Relaxed structures: SbTaO4

In SbTaO4, one Ta atom in 8 was replaced by Mo, Sn or W. All runs used one cell of 48 atoms, in which the atoms and the lattice relaxed.

SbTaO4 (Pnna), relaxed in r2SCAN:
{"group": "Pnna", "cell": {"a": 5.559, "b": 11.886, "c": 4.97}, "sites": [["O", "8e", 0.0807, 0.0948, 0.4166], ["O", "8e", 0.1512, 0.6991, 0.5076], ["Sb", "4c", 0.25, 0, 0.6959], ["Ta", "4d", 0.1237, 0.25, 0.25]]}

SbTaO4 (Pnna), relaxed in PBEsol:
{"group": "Pnna", "cell": {"a": 5.559, "b": 11.827, "c": 4.944}, "sites": [["O", "8e", 0.0786, 0.0953, 0.4176], ["O", "8e", 0.1551, 0.6971, 0.5096], ["Sb", "4c", 0.25, 0, 0.7012], ["Ta", "4d", 0.1202, 0.25, 0.25]]}

Mo substituting for Ta in SbTaO4 (Pnna), 1 in 8, spin-polarized, relaxed in r2SCAN:
48
Lattice="-5.5206 0.0091 -4.9267 5.5511 0.0084 -4.9609 0.0007 -11.8813 0.0209" pbc="T T T"
Mo 0.781 -8.967 -8.639
Sb -1.486 -0.022 -8.394
O 2.246 -1.094 -7.864
O 0.427 -10.715 -7.806
O -0.872 -8.228 -7.608
O 0.671 -3.491 -7.577
O -2.074 -3.502 -7.291
O 1.825 -8.257 -7.152
O -2.319 -10.697 -6.981
O 3.195 -10.746 -7.003
O -0.506 -1.075 -6.98
Sb 1.278 -0.04 -6.425
Ta -1.992 -8.904 -6.291
Ta 3.494 -8.968 -6.214
Ta -0.676 -2.996 -6.13
Sb 1.58 -6.063 -5.95
Sb -3.991 -6.014 -5.922
O 3.329 -7.055 -5.355
O -2.21 -7.046 -5.368
O -0.407 -4.781 -5.366
O -4.568 -2.296 -5.167
O 0.973 -2.324 -5.151
O 4.871 -9.459 -5.025
O -0.686 -9.449 -5.04
O 2.115 -9.479 -4.79
O -3.456 -9.4 -4.758
O -1.806 -2.292 -4.75
O 3.732 -2.345 -4.785
O 0.554 -7.054 -4.515
O -4.96 -7.023 -4.479
O -3.157 -4.785 -4.54
O 2.384 -4.814 -4.535
Sb -1.205 -5.98 -3.967
Sb 4.347 -5.991 -3.966
Ta 2.084 -3.04 -3.755
Ta 0.701 -8.984 -3.668
Ta -3.476 -3.015 -3.75
Sb -1.547 -0.083 -3.491
O 0.411 -10.76 -2.892
O 2.247 -1.112 -2.908
O -0.932 -8.285 -2.63
O 0.671 -3.537 -2.617
O -2.101 -3.524 -2.373
O 1.828 -8.284 -2.25
O -0.539 -1.122 -2.079
Sb 1.214 -0.119 -1.511
Ta -0.708 -3.033 -1.211
O -0.404 -4.81 -0.433

Mo substituting for Ta in SbTaO4 (Pnna), 1 in 8, spin-polarized, relaxed in PBEsol:
48
Lattice="-5.5174 0.0081 -4.9096 5.5469 0.0041 -4.9426 0.0042 -11.8158 0.0146" pbc="T T T"
Mo 0.756 -8.919 -8.613
Sb -1.477 -0.028 -8.389
O 0.415 -10.652 -7.787
O 2.257 -1.101 -7.839
O -0.879 -8.175 -7.582
O 0.696 -3.5 -7.536
O -2.049 -3.513 -7.277
O 1.809 -8.2 -7.145
O 3.183 -10.692 -6.986
O -2.347 -10.65 -6.962
O -0.497 -1.082 -6.962
Sb 1.302 -0.038 -6.384
Ta -2.011 -8.857 -6.261
Ta 3.476 -8.911 -6.201
Ta -0.657 -2.976 -6.116
Sb 1.55 -6.017 -5.957
Sb -4.011 -5.979 -5.916
O -2.216 -7.02 -5.352
O 3.313 -7.025 -5.349
O -0.377 -4.761 -5.346
O -4.546 -2.268 -5.15
O 0.989 -2.291 -5.137
O -0.71 -9.434 -5.014
O 4.849 -9.407 -4.999
O 2.089 -9.455 -4.803
O -3.477 -9.362 -4.767
O 3.747 -2.307 -4.756
O -1.787 -2.265 -4.73
O -4.963 -6.995 -4.452
O 0.544 -7.029 -4.507
O -3.127 -4.76 -4.529
O 2.403 -4.786 -4.529
Sb -1.219 -5.95 -3.931
Sb 4.317 -5.963 -3.932
Ta 0.687 -8.93 -3.668
Ta -3.451 -2.994 -3.734
Ta 2.096 -3.02 -3.737
Sb -1.517 -0.079 -3.498
O 0.393 -10.7 -2.878
O 2.254 -1.119 -2.896
O -0.945 -8.213 -2.64
O 0.693 -3.543 -2.593
O -2.076 -3.528 -2.37
O 1.817 -8.221 -2.255
O -0.526 -1.127 -2.066
Sb 1.239 -0.111 -1.479
Ta -0.69 -3.008 -1.203
O -0.38 -4.783 -0.419

Sn substituting for Ta in SbTaO4 (Pnna), 1 in 8, relaxed in r2SCAN:
{"group": "C2", "cell": {"a": 9.914, "b": 11.13, "c": 11.885, "beta": 90.32}, "sites": [["O", "4c", 0.0839, 0.5865, 0.1555], ["O", "4c", 0.0842, 0.0867, 0.1547], ["O", "4c", 0.0853, 0.4145, 0.3455], ["O", "4c", 0.086, 0.9113, 0.34], ["O", "4c", 0.12, 0.7038, 0.9486], ["O", "4c", 0.1204, 0.2039, 0.949], ["O", "4c", 0.1205, 0.2983, 0.5519], ["O", "4c", 0.1229, 0.7927, 0.5538], ["O", "4c", 0.1283, 0.9533, 0.9484], ["O", "4c", 0.1292, 0.5468, 0.5532], ["O", "4c", 0.1297, 0.4539, 0.9494], ["O", "4c", 0.1358, 0.0482, 0.5615], ["O", "4c", 0.1608, 0.1613, 0.3464], ["O", "4c", 0.1641, 0.6641, 0.3442], ["O", "4c", 0.1669, 0.8362, 0.1537], ["O", "4c", 0.1675, 0.3338, 0.1563], ["Sb", "4c", 0.0267, 0.7528, 0.2498], ["Sb", "4c", 0.0271, 0.2509, 0.2493], ["Sb", "4c", 0.223, 0.9989, 0.2489], ["Sb", "4c", 0.2245, 0.5051, 0.2567], ["Sn", "2b", 0, 0.9301, 0.5], ["Ta", "2a", 0, 0.065, 0], ["Ta", "2a", 0, 0.5655, 0], ["Ta", "2b", 0, 0.4368, 0.5], ["Ta", "4c", 0.245, 0.183, 0.4998], ["Ta", "4c", 0.2492, 0.3154, 0.0026]]}

Sn substituting for Ta in SbTaO4 (Pnna), 1 in 8, relaxed in PBEsol:
{"group": "C2", "cell": {"a": 9.865, "b": 11.134, "c": 11.817, "beta": 90.35}, "sites": [["O", "4c", 0.0842, 0.5876, 0.1552], ["O", "4c", 0.0851, 0.088, 0.1541], ["O", "4c", 0.0855, 0.4131, 0.3461], ["O", "4c", 0.0865, 0.9106, 0.3404], ["O", "4c", 0.1189, 0.7058, 0.9467], ["O", "4c", 0.1192, 0.2059, 0.947], ["O", "4c", 0.1199, 0.2967, 0.5536], ["O", "4c", 0.1218, 0.7906, 0.5569], ["O", "4c", 0.1291, 0.9551, 0.9463], ["O", "4c", 0.1305, 0.5448, 0.5552], ["O", "4c", 0.1308, 0.4559, 0.9476], ["O", "4c", 0.1376, 0.0465, 0.5653], ["O", "4c", 0.1594, 0.1596, 0.3477], ["O", "4c", 0.1629, 0.6632, 0.3452], ["O", "4c", 0.1666, 0.8371, 0.1533], ["O", "4c", 0.1672, 0.3349, 0.1562], ["Sb", "4c", 0.0238, 0.7523, 0.2494], ["Sb", "4c", 0.0242, 0.2505, 0.2491], ["Sb", "4c", 0.2257, 0.9991, 0.2494], ["Sb", "4c", 0.2273, 0.5043, 0.257], ["Sn", "2b", 0, 0.9298, 0.5], ["Ta", "2a", 0, 0.0666, 0], ["Ta", "2a", 0, 0.5671, 0], ["Ta", "2b", 0, 0.4354, 0.5], ["Ta", "4c", 0.2458, 0.182, 0.5], ["Ta", "4c", 0.2492, 0.3171, 0.0024]]}

W substituting for Ta in SbTaO4 (Pnna), 1 in 8, spin-polarized, relaxed in r2SCAN:
{"group": "C2", "cell": {"a": 9.943, "b": 11.097, "c": 11.892, "beta": 90.1}, "sites": [["O", "4c", 0.0815, 0.833, 0.1557], ["O", "4c", 0.0834, 0.6638, 0.3452], ["O", "4c", 0.0836, 0.1653, 0.345], ["O", "4c", 0.0842, 0.3349, 0.155], ["O", "4c", 0.1193, 0.4534, 0.9487], ["O", "4c", 0.1212, 0.0488, 0.5512], ["O", "4c", 0.1212, 0.9498, 0.9536], ["O", "4c", 0.1214, 0.5488, 0.5515], ["O", "4c", 0.1284, 0.2013, 0.9487], ["O", "4c", 0.1289, 0.7987, 0.5508], ["O", "4c", 0.129, 0.2989, 0.5508], ["O", "4c", 0.1308, 0.7064, 0.9495], ["O", "4c", 0.1657, 0.915, 0.3446], ["O", "4c", 0.1662, 0.5842, 0.1546], ["O", "4c", 0.1665, 0.4152, 0.3451], ["O", "4c", 0.168, 0.0853, 0.1555], ["Sb", "4c", 0.0265, 0.4992, 0.2498], ["Sb", "4c", 0.0277, 0.9995, 0.2487], ["Sb", "4c", 0.2221, 0.7483, 0.2497], ["Sb", "4c", 0.2234, 0.2506, 0.2516], ["Ta", "2a", 0, 0.3143, 0], ["Ta", "2b", 0, 0.1862, 0.5], ["Ta", "2b", 0, 0.6857, 0.5], ["Ta", "4c", 0.2493, 0.0639, 0.0003], ["Ta", "4c", 0.2496, 0.9363, 0.4994], ["W", "2a", 0, 0.8128, 0]]}

W substituting for Ta in SbTaO4 (Pnna), 1 in 8, spin-polarized, relaxed in PBEsol:
{"group": "C2", "cell": {"a": 9.888, "b": 11.097, "c": 11.838, "beta": 90.11}, "sites": [["O", "4c", 0.0797, 0.8352, 0.1553], ["O", "4c", 0.0832, 0.6635, 0.3454], ["O", "4c", 0.0847, 0.3353, 0.155], ["O", "4c", 0.0853, 0.1649, 0.3462], ["O", "4c", 0.1191, 0.0472, 0.5544], ["O", "4c", 0.1197, 0.4514, 0.9459], ["O", "4c", 0.1214, 0.5474, 0.5523], ["O", "4c", 0.1235, 0.9481, 0.9539], ["O", "4c", 0.1246, 0.7032, 0.9522], ["O", "4c", 0.1281, 0.2, 0.9474], ["O", "4c", 0.13, 0.7969, 0.5537], ["O", "4c", 0.1302, 0.2977, 0.5528], ["O", "4c", 0.1637, 0.9144, 0.3459], ["O", "4c", 0.1664, 0.4137, 0.3456], ["O", "4c", 0.1666, 0.5841, 0.1553], ["O", "4c", 0.1689, 0.0865, 0.1566], ["Sb", "4c", 0.0238, 0.4988, 0.2489], ["Sb", "4c", 0.025, 0.0023, 0.2507], ["Sb", "4c", 0.2234, 0.7488, 0.2483], ["Sb", "4c", 0.2271, 0.252, 0.2522], ["Ta", "2a", 0, 0.3169, 0], ["Ta", "2b", 0, 0.1859, 0.5], ["Ta", "2b", 0, 0.6842, 0.5], ["Ta", "4c", 0.2478, 0.569, 0.9978], ["Ta", "4c", 0.2486, 0.9351, 0.4997], ["W", "2a", 0, 0.8216, 0]]}
